Relaxed structures: MgZn3W4O16

In MgZn3W4O16, every O atom was replaced by S or Se. Each began in the structure of MgZn3W4O16, and the atoms and the lattice relaxed within its symmetry.

MgZn3W4O16 (C2), relaxed in r2SCAN (VASP):
{"group": "C2", "cell": {"a": 9.366, "b": 11.434, "c": 6.77, "beta": 133.19}, "sites": [["Mg", "2a", 0, 0.5409, 0], ["O", "4c", 0.0154, 0.3212, 0.3147], ["O", "4c", 0.0167, 0.8216, 0.3155], ["O", "4c", 0.0516, 0.5626, 0.3463], ["O", "4c", 0.0526, 0.0633, 0.3478], ["O", "4c", 0.1957, 0.6857, 0.1492], ["O", "4c", 0.198, 0.1868, 0.1531], ["O", "4c", 0.234, 0.9277, 0.1857], ["O", "4c", 0.2343, 0.4286, 0.1845], ["W", "2b", 0, 0.466, 0.5], ["W", "2b", 0, 0.9657, 0.5], ["W", "4c", 0.2496, 0.7842, 0.9992], ["Zn", "2a", 0, 0.0358, 0], ["Zn", "4c", 0.2495, 0.214, 0.5001]]}

MgZn3W4S16 (C2), relaxed in PBEsol (VASP):
{"group": "C2", "cell": {"a": 11.649, "b": 15.13, "c": 6.983, "beta": 125.64}, "sites": [["Mg", "2a", 0, 0.8033, 0], ["S", "4c", 0.0086, 0.9182, 0.2777], ["S", "4c", 0.0092, 0.419, 0.2708], ["S", "4c", 0.0102, 0.1945, 0.7543], ["S", "4c", 0.0231, 0.6901, 0.7605], ["S", "4c", 0.2325, 0.054, 0.2365], ["S", "4c", 0.2354, 0.5585, 0.2441], ["S", "4c", 0.2382, 0.3334, 0.7334], ["S", "4c", 0.2411, 0.8311, 0.7191], ["W", "2b", 0, 0.2843, 0.5], ["W", "2b", 0, 0.7829, 0.5], ["W", "4c", 0.2496, 0.9665, 0.5013], ["Zn", "2a", 0, 0.3044, 0], ["Zn", "4c", 0.2496, 0.4473, 0.0071]]}

MgZn3W4Se16 (C2), relaxed in PBEsol (VASP):
{"group": "C2", "cell": {"a": 12.274, "b": 15.364, "c": 7.272, "beta": 124.69}, "sites": [["Mg", "2a", 0, 0.5525, 0], ["Se", "4c", 0.0083, 0.6704, 0.2791], ["Se", "4c", 0.0113, 0.171, 0.2754], ["Se", "4c", 0.0123, 0.9384, 0.7607], ["Se", "4c", 0.0231, 0.4326, 0.7633], ["Se", "4c", 0.2307, 0.8091, 0.2271], ["Se", "4c", 0.2342, 0.3165, 0.2425], ["Se", "4c", 0.2377, 0.0827, 0.7343], ["Se", "4c", 0.2402, 0.5786, 0.7134], ["W", "2b", 0, 0.0322, 0.5], ["W", "2b", 0, 0.5304, 0.5], ["W", "4c", 0.2476, 0.719, 0.4981], ["Zn", "2a", 0, 0.0566, 0], ["Zn", "4c", 0.247, 0.196, 0.0131]]}
